Relaxed structures: Mo2SSe3

In Mo2SSe3, one Se atom in 12 (site 3 of 3) was replaced by Sb or I. All runs used one cell of 24 atoms, in which the atoms and the lattice relaxed.

Sb substituting for Se (site 3 of 3) in Mo2SSe3 (P3m1), 1 in 12, spin-polarized, relaxed in PBE+D3(BJ) (VASP):
{"group": "P3m1", "cell": {"a": 6.49, "c": 12.654}, "sites": [["Mo", "1a", 0, 0, 0.2414], ["Mo", "1c", "2/3", "1/3", 0.7557], ["Mo", "3d", 0.1659, 0.3318, 0.7577], ["Mo", "3d", 0.5002, 0.0004, 0.2401], ["S", "1c", "2/3", "1/3", 0.1205], ["S", "3d", 0.1663, 0.3326, 0.1208], ["Sb", "1a", 0, 0, 0.5969], ["Se", "1a", 0, 0, 0.8899], ["Se", "1c", "2/3", "1/3", 0.3754], ["Se", "3d", 0.1676, 0.3352, 0.3751], ["Se", "3d", 0.5001, 0.0003, 0.8902], ["Se", "3d", 0.5004, 0.0008, 0.6229]]}

I substituting for Se (site 3 of 3) in Mo2SSe3 (P3m1), 1 in 12, relaxed in PBE+D3(BJ) (VASP):
{"group": "P3m1", "cell": {"a": 6.501, "c": 12.687}, "sites": [["I", "1a", 0, 0, 0.6012], ["Mo", "1a", 0, 0, 0.241], ["Mo", "1c", "2/3", "1/3", 0.7564], ["Mo", "3d", 0.1692, 0.3384, 0.7569], ["Mo", "3d", 0.5002, 0.0004, 0.2403], ["S", "1c", "2/3", "1/3", 0.1207], ["S", "3d", 0.1665, 0.3329, 0.1209], ["Se", "1a", 0, 0, 0.8876], ["Se", "1c", "2/3", "1/3", 0.3752], ["Se", "3d", 0.0009, 0.5005, 0.8907], ["Se", "3d", 0.1675, 0.3351, 0.3746], ["Se", "3d", 0.5003, 0.0006, 0.6225]]}
